Relaxed structures: Na3Ba3As2Bi

Films of Na3Ba3As2Bi with (10-10) faces were cut to different thicknesses. Each has the bulk's composition, and bare surfaces. Indices refer to the conventional cell of the ordered crystal (P-62m). The in-plane lattice was held at the bulk's, and all atoms relaxed.

Na3Ba3As2Bi (P-62m), relaxed in PBEsol:
{"group": "P-62m", "cell": {"a": 8.172, "c": 4.853}, "sites": [["As", "2c", "1/3", "2/3", 0], ["Ba", "3g", 0, 0.5693, 0.5], ["Bi", "1b", 0, 0, 0.5], ["Na", "3f", 0, 0.2521, 0]]}

The (10-10) surface of Na3Ba3As2Bi (P-62m), 7.1 Å film, relaxed in HSE06:
9
Lattice="4.8922 0 0 0 8.2746 0 0 0 19.097" pbc="T T F"
Ba 2.446 6.39 6.514
As 0 8.12 7.3
Na 0 2.776 7.761
Ba 2.446 0.62 9.548
Bi 2.446 4.186 9.548
Na 0 6.133 9.548
Na 0 2.776 11.336
As 0 8.12 11.797
Ba 2.446 6.39 12.583

The (10-10) surface of Na3Ba3As2Bi (P-62m), 7.1 Å film, relaxed in PBEsol:
9
Lattice="4.8533 0 0 0 8.1716 0 0 0 19.097" pbc="T T F"
Ba 2.427 6.287 6.552
As 0 8.014 7.33
Na 0 2.758 7.75
Ba 2.427 0.618 9.548
Bi 2.427 4.146 9.548
Na 0 6.062 9.548
Na 0 2.758 11.347
As 0 8.014 11.767
Ba 2.427 6.287 12.545

The (10-10) surface of Na3Ba3As2Bi (P-62m), 7.1 Å film, relaxed in r2SCAN:
9
Lattice="4.904 0 0 0 8.2677 0 0 0 19.097" pbc="T T F"
Ba 2.452 6.384 6.505
As 0 8.113 7.306
Na 0 2.775 7.757
Ba 2.452 0.619 9.548
Bi 2.452 4.187 9.548
Na 0 6.125 9.548
Na 0 2.775 11.34
As 0 8.113 11.791
Ba 2.452 6.384 12.592

The (10-10) surface of Na3Ba3As2Bi (P-62m), 14.2 Å film, relaxed in HSE06:
18
Lattice="4.8922 0 0 0 8.2746 0 0 0 26.1739" pbc="T T F"
Ba 2.446 6.418 6.471
As 0 8.12 7.329
Na 0 2.752 7.646
Bi 2.446 4.168 9.315
Na 0 6.162 9.528
Ba 2.446 0.609 9.566
Na 0 3.106 11.253
As 0 0.007 11.964
Ba 2.446 5.893 12.533
Ba 2.446 1.756 13.641
As 0 4.144 14.209
Na 0 7.243 14.921
Na 0 2.025 16.646
Ba 2.446 4.746 16.608
Bi 2.446 0.031 16.859
Na 0 6.89 18.528
As 0 3.983 18.845
Ba 2.446 2.281 19.702

The (10-10) surface of Na3Ba3As2Bi (P-62m), 14.2 Å film, relaxed in PBEsol:
18
Lattice="4.8533 0 0 0 8.1716 0 0 0 26.1739" pbc="T T F"
Ba 2.427 6.317 6.554
As 0 8.015 7.405
Na 0 2.735 7.673
Bi 2.427 4.123 9.367
Ba 2.427 0.603 9.609
Na 0 6.097 9.601
Na 0 3.059 11.275
As 0 0.003 11.977
Ba 2.427 5.819 12.548
Ba 2.427 1.733 13.626
As 0 4.089 14.197
Na 0 7.145 14.899
Na 0 2.012 16.573
Ba 2.427 4.689 16.565
Bi 2.427 0.037 16.807
Na 0 6.821 18.501
As 0 3.929 18.769
Ba 2.427 2.232 19.62

The (10-10) surface of Na3Ba3As2Bi (P-62m), 14.2 Å film, relaxed in r2SCAN:
18
Lattice="4.904 0 0 0 8.2677 0 0 0 26.1739" pbc="T T F"
Ba 2.452 6.412 6.462
As 0 8.114 7.334
Na 0 2.752 7.649
Bi 2.452 4.167 9.326
Na 0 6.157 9.531
Ba 2.452 0.605 9.569
Na 0 3.1 11.26
As 0 0.006 11.963
Ba 2.452 5.891 12.537
Ba 2.452 1.757 13.637
As 0 4.14 14.211
Na 0 7.234 14.914
Na 0 2.023 16.643
Ba 2.452 4.739 16.605
Bi 2.452 0.033 16.848
Na 0 6.886 18.525
As 0 3.98 18.839
Ba 2.452 2.278 19.712

The (10-10) surface of Na3Ba3As2Bi (P-62m), 21.2 Å film, relaxed in HSE06:
27
Lattice="4.8922 0 0 0 8.2746 0 0 0 33.2509" pbc="T T F"
Ba 2.446 6.405 6.426
As 0 8.113 7.272
Na 0 2.748 7.61
Bi 2.446 4.168 9.292
Ba 2.446 0.604 9.51
Na 0 6.167 9.489
Na 0 3.114 11.208
As 0 0.006 11.894
Ba 2.446 5.911 12.52
Ba 2.446 1.774 13.561
As 0 4.145 14.223
Na 0 7.233 14.823
Na 0 2.075 16.625
Ba 2.446 4.72 16.625
Bi 2.446 8.272 16.625
Na 0 7.233 18.428
As 0 4.145 19.028
Ba 2.446 1.774 19.69
Ba 2.446 5.911 20.731
As 0 0.006 21.357
Na 0 3.114 22.043
Ba 2.446 0.604 23.741
Na 0 6.167 23.761
Bi 2.446 4.168 23.959
Na 0 2.748 25.64
As 0 8.113 25.978
Ba 2.446 6.405 26.825

The (10-10) surface of Na3Ba3As2Bi (P-62m), 21.2 Å film, relaxed in PBEsol:
27
Lattice="4.8533 0 0 0 8.1716 0 0 0 33.2509" pbc="T T F"
Ba 2.427 6.308 6.553
As 0 8.01 7.395
Na 0 2.734 7.681
Bi 2.427 4.124 9.387
Ba 2.427 0.601 9.599
Na 0 6.102 9.603
Na 0 3.069 11.279
As 0 0.004 11.954
Ba 2.427 5.836 12.577
Ba 2.427 1.751 13.595
As 0 4.09 14.254
Na 0 7.135 14.842
Na 0 2.055 16.625
Ba 2.427 4.654 16.625
Bi 2.427 8.166 16.625
Na 0 7.135 18.409
As 0 4.09 18.997
Ba 2.427 1.751 19.656
Ba 2.427 5.836 20.674
As 0 0.004 21.297
Na 0 3.069 21.972
Na 0 6.102 23.648
Ba 2.427 0.601 23.652
Bi 2.427 4.124 23.864
Na 0 2.734 25.57
As 0 8.01 25.856
Ba 2.427 6.308 26.698

The (10-10) surface of Na3Ba3As2Bi (P-62m), 21.2 Å film, relaxed in r2SCAN:
27
Lattice="4.904 0 0 0 8.2677 0 0 0 33.2509" pbc="T T F"
Ba 2.452 6.4 6.42
As 0 8.107 7.281
Na 0 2.749 7.617
Bi 2.452 4.167 9.306
Ba 2.452 0.601 9.516
Na 0 6.163 9.495
Na 0 3.109 11.219
As 0 0.005 11.896
Ba 2.452 5.909 12.527
Ba 2.452 1.775 13.559
As 0 4.141 14.226
Na 0 7.224 14.822
Na 0 2.076 16.625
Ba 2.452 4.71 16.625
Bi 2.452 8.264 16.625
Na 0 7.224 18.429
As 0 4.141 19.025
Ba 2.452 1.775 19.692
Ba 2.452 5.909 20.724
As 0 0.005 21.355
Na 0 3.109 22.032
Ba 2.452 0.601 23.735
Na 0 6.163 23.756
Bi 2.452 4.167 23.945
Na 0 2.749 25.634
As 0 8.107 25.97
Ba 2.452 6.4 26.83
